WTi2S2Te4 (P3m1)

WTi2S2Te4 was derived from WMo2S2Te4 (P3m1) by replacing Mo by Ti.

r2SCAN+D3(BJ): meta-GGA DFT (VASP), gave the structure
rev-vdW-DF2: plane-wave DFT (VASP), relaxed for itself
LDA: plane-wave DFT (GPAW), at the r2SCAN+D3(BJ) geometry

Computing times, on virtual CPUs of a shared Intel Xeon server
Method | k-points | One run
r2SCAN+D3(BJ) (VASP) | 10×10×2 | not given
r2SCAN+D3(BJ) (GPAW) | 10×10×2 | 12 min on 8 CPUs
rev-vdW-DF2 (VASP) | 10×10×2 | not given
LDA (GPAW) | 10×10×2 | 2.8 min on 2 CPUs
r2SCAN (VASP) | 10×10×2 | not given
HSE06+D3(BJ) (VASP) | 6×6×1 | not given
One run is the wall time to compute the 9-atom cell from scratch, at fixed geometry with those k-points, plus any analysis of its bands, orbitals and charges, which differs between methods.

The formation energy's elemental references include the S8 molecule. The density of states is a broadened average over interpolated bands, and can be 20% or more from the value at the Fermi level itself.

Property | Method and value
Formation energy (eV/atom) | r2SCAN+D3(BJ) gives −0.626, rev-vdW-DF2 gives −0.580
Volume per atom (Å³) | r2SCAN+D3(BJ) gives 24.30, rev-vdW-DF2 gives 23.88
Density of states at E_F (states/eV per atom) | r2SCAN+D3(BJ) gives 0.44, rev-vdW-DF2 gives 0.77, LDA gives 0.61

It has no band gap in r2SCAN+D3(BJ), and the states at the Fermi level are mainly Ti d and Te p.

The crystal is trigonal (P3m1). Its primitive cell in extended XYZ format, in Å:
9
Lattice="1.7373 0 3.0091 1.7373 0 -3.0091 0 20.9167 0" pbc="T T T"
S 1.737 1.501 -1.003
S 1.737 19.479 -1.003
Ti 0 7.171 0
Ti 1.737 14.354 -1.003
Te 0 12.496 0
Te 0 16.211 0
Te 1.737 5.312 -1.003
Te 1.737 9.028 -1.003
W 0 0.033 0